Relaxed structures: Mg3Nb6O11

In Mg3Nb6O11, one Mg atom in 9 (4-fold site) was replaced by Li or Be. All runs used one cell of 60 atoms, in which the atoms and the lattice relaxed.

Li substituting for Mg (4-fold site) in Mg3Nb6O11 (P-3m1), 1 in 9, relaxed in r2SCAN:
{"group": "R3", "cell": {"a": 10.468, "c": 22.403}, "sites": [["Li", "3a", 0, 0, 0.3578], ["Mg", "3a", 0, 0, 0.0256], ["Mg", "3a", 0, 0, 0.6924], ["Mg", "9b", 0.0009, 0.6667, 0.0001], ["Mg", "9b", 0.0023, 0.3356, 0.9749], ["Nb", "9b", 0, 0.5118, 0.449], ["Nb", "9b", 0.0003, 0.822, 0.2178], ["Nb", "9b", 0.0006, 0.8217, 0.5512], ["Nb", "9b", 0.0015, 0.5135, 0.1152], ["Nb", "9b", 0.1548, 0.8199, 0.1152], ["Nb", "9b", 0.1551, 0.6676, 0.5511], ["O", "3a", 0, 0, 0.2668], ["O", "3a", 0, 0, 0.6041], ["O", "3a", 0, 0, 0.9374], ["O", "9b", 0.0001, 0.3337, 0.3964], ["O", "9b", 0.0004, 0.5113, 0.6086], ["O", "9b", 0.0006, 0.8234, 0.7246], ["O", "9b", 0.0008, 0.1666, 0.8334], ["O", "9b", 0.1526, 0.6667, 0.0586], ["O", "9b", 0.156, 0.8222, 0.2754], ["O", "9b", 0.1567, 0.6673, 0.7246], ["O", "9b", 0.1569, 0.8235, 0.609], ["O", "9b", 0.1662, 0.4993, 0.1671], ["O", "9b", 0.1669, 0.0006, 0.1665]]}

Li substituting for Mg (4-fold site) in Mg3Nb6O11 (P-3m1), 1 in 9, relaxed in PBEsol:
{"group": "R3", "cell": {"a": 10.417, "c": 22.39}, "sites": [["Li", "3a", 0, 0, 0.3579], ["Mg", "3a", 0, 0, 0.0257], ["Mg", "3a", 0, 0, 0.6925], ["Mg", "9b", 0.0012, 0.6667, 0.0001], ["Mg", "9b", 0.0022, 0.3355, 0.9748], ["Nb", "9b", 0, 0.5112, 0.4492], ["Nb", "9b", 0.0003, 0.8225, 0.2176], ["Nb", "9b", 0.0006, 0.8224, 0.551], ["Nb", "9b", 0.0017, 0.5129, 0.1153], ["Nb", "9b", 0.1555, 0.8205, 0.1153], ["Nb", "9b", 0.1557, 0.6675, 0.5509], ["O", "3a", 0, 0, 0.2671], ["O", "3a", 0, 0, 0.6042], ["O", "3a", 0, 0, 0.9374], ["O", "9b", 0.0002, 0.3338, 0.3963], ["O", "9b", 0.0005, 0.5114, 0.6081], ["O", "9b", 0.0005, 0.8231, 0.725], ["O", "9b", 0.0007, 0.1666, 0.8334], ["O", "9b", 0.1532, 0.6667, 0.059], ["O", "9b", 0.1559, 0.8221, 0.2749], ["O", "9b", 0.1565, 0.6672, 0.7251], ["O", "9b", 0.1567, 0.8233, 0.6086], ["O", "9b", 0.1662, 0.4993, 0.1671], ["O", "9b", 0.1667, 0.0005, 0.1665]]}

Li substituting for Mg (4-fold site) in Mg3Nb6O11 (P-3m1), 1 in 9, relaxed in r2SCAN+D3(BJ)-ATM:
{"group": "R3", "cell": {"a": 10.446, "c": 22.351}, "sites": [["Li", "3a", 0, 0, 0.3578], ["Mg", "3a", 0, 0, 0.0256], ["Mg", "3a", 0, 0, 0.6923], ["Mg", "9b", 0.001, 0.6667, 0.0001], ["Mg", "9b", 0.0023, 0.3356, 0.9749], ["Nb", "9b", 0, 0.5118, 0.449], ["Nb", "9b", 0.0003, 0.822, 0.2179], ["Nb", "9b", 0.0006, 0.8218, 0.5512], ["Nb", "9b", 0.0016, 0.5134, 0.1151], ["Nb", "9b", 0.155, 0.82, 0.1151], ["Nb", "9b", 0.1551, 0.6676, 0.5511], ["O", "3a", 0, 0, 0.2672], ["O", "3a", 0, 0, 0.6042], ["O", "3a", 0, 0, 0.9374], ["O", "9b", 0.0001, 0.3337, 0.3963], ["O", "9b", 0.0005, 0.5111, 0.6087], ["O", "9b", 0.0006, 0.8234, 0.7244], ["O", "9b", 0.0008, 0.1667, 0.8334], ["O", "9b", 0.1531, 0.6667, 0.0584], ["O", "9b", 0.1561, 0.8224, 0.2756], ["O", "9b", 0.1568, 0.6672, 0.7244], ["O", "9b", 0.1571, 0.8237, 0.6092], ["O", "9b", 0.1662, 0.4993, 0.1671], ["O", "9b", 0.1669, 0.0006, 0.1666]]}

Be substituting for Mg (4-fold site) in Mg3Nb6O11 (P-3m1), 1 in 9, relaxed in r2SCAN:
{"group": "R3", "cell": {"a": 10.428, "c": 22.291}, "sites": [["Be", "3a", 0, 0, 0.6918], ["Mg", "3a", 0, 0, 0.0258], ["Mg", "3a", 0, 0, 0.358], ["Mg", "9b", 0.0011, 0.3341, 0.3079], ["Mg", "9b", 0.0061, 0.6679, 0.3333], ["Nb", "9b", 0.0005, 0.823, 0.5519], ["Nb", "9b", 0.0044, 0.5133, 0.4479], ["Nb", "9b", 0.1524, 0.8181, 0.1149], ["Nb", "9b", 0.154, 0.6669, 0.5516], ["Nb", "9b", 0.1542, 0.6669, 0.8836], ["Nb", "9b", 0.1579, 0.821, 0.4485], ["O", "3a", 0, 0, 0.2698], ["O", "3a", 0, 0, 0.6166], ["O", "3a", 0, 0, 0.9377], ["O", "9b", 0.0002, 0.1675, 0.8348], ["O", "9b", 0.0011, 0.5106, 0.9417], ["O", "9b", 0.0028, 0.3338, 0.0623], ["O", "9b", 0.0042, 0.8239, 0.3902], ["O", "9b", 0.1555, 0.6698, 0.7234], ["O", "9b", 0.1559, 0.8215, 0.9426], ["O", "9b", 0.1563, 0.8229, 0.6093], ["O", "9b", 0.1618, 0.161, 0.7239], ["O", "9b", 0.1658, 0.499, 0.8322], ["O", "9b", 0.1661, 0.4994, 0.1666]]}

Be substituting for Mg (4-fold site) in Mg3Nb6O11 (P-3m1), 1 in 9, relaxed in PBEsol:
{"group": "R3", "cell": {"a": 10.367, "c": 22.291}, "sites": [["Be", "3a", 0, 0, 0.3594], ["Mg", "3a", 0, 0, 0.0246], ["Mg", "3a", 0, 0, 0.6924], ["Mg", "9b", 0.001, 0.334, 0.9746], ["Mg", "9b", 0.007, 0.668, 0], ["Nb", "9b", 0.0005, 0.8248, 0.2184], ["Nb", "9b", 0.0046, 0.5124, 0.1147], ["Nb", "9b", 0.1526, 0.8183, 0.7816], ["Nb", "9b", 0.1545, 0.6669, 0.2183], ["Nb", "9b", 0.1549, 0.6668, 0.5501], ["Nb", "9b", 0.1589, 0.8218, 0.1153], ["O", "3a", 0, 0, 0.2841], ["O", "3a", 0, 0, 0.6044], ["O", "3a", 0, 0, 0.9365], ["O", "9b", 0.0002, 0.1672, 0.5016], ["O", "9b", 0.0005, 0.5106, 0.9422], ["O", "9b", 0.0008, 0.5104, 0.6078], ["O", "9b", 0.0034, 0.3339, 0.7289], ["O", "9b", 0.0048, 0.824, 0.0571], ["O", "9b", 0.1556, 0.6703, 0.3904], ["O", "9b", 0.1556, 0.8209, 0.609], ["O", "9b", 0.161, 0.1601, 0.3912], ["O", "9b", 0.1656, 0.4987, 0.833], ["O", "9b", 0.1656, 0.4989, 0.4988]]}

Be substituting for Mg (4-fold site) in Mg3Nb6O11 (P-3m1), 1 in 9, relaxed in r2SCAN+D3(BJ)-ATM:
{"group": "R3", "cell": {"a": 10.409, "c": 22.246}, "sites": [["Be", "3a", 0, 0, 0.3587], ["Mg", "3a", 0, 0, 0.0247], ["Mg", "3a", 0, 0, 0.6925], ["Mg", "9b", 0.001, 0.334, 0.9746], ["Mg", "9b", 0.0061, 0.6679, 0], ["Nb", "9b", 0.0005, 0.8233, 0.2186], ["Nb", "9b", 0.0045, 0.5132, 0.1146], ["Nb", "9b", 0.1524, 0.8181, 0.7816], ["Nb", "9b", 0.1541, 0.6669, 0.2184], ["Nb", "9b", 0.1543, 0.6668, 0.5503], ["Nb", "9b", 0.158, 0.8211, 0.1151], ["O", "3a", 0, 0, 0.2834], ["O", "3a", 0, 0, 0.6045], ["O", "3a", 0, 0, 0.9366], ["O", "9b", 0.0001, 0.5104, 0.9427], ["O", "9b", 0.0002, 0.1674, 0.5015], ["O", "9b", 0.001, 0.5105, 0.6084], ["O", "9b", 0.0028, 0.3338, 0.7289], ["O", "9b", 0.0043, 0.8241, 0.0568], ["O", "9b", 0.1557, 0.6699, 0.39], ["O", "9b", 0.156, 0.8215, 0.6094], ["O", "9b", 0.1617, 0.1608, 0.3904], ["O", "9b", 0.166, 0.4992, 0.4988], ["O", "9b", 0.1664, 0.4997, 0.8331]]}
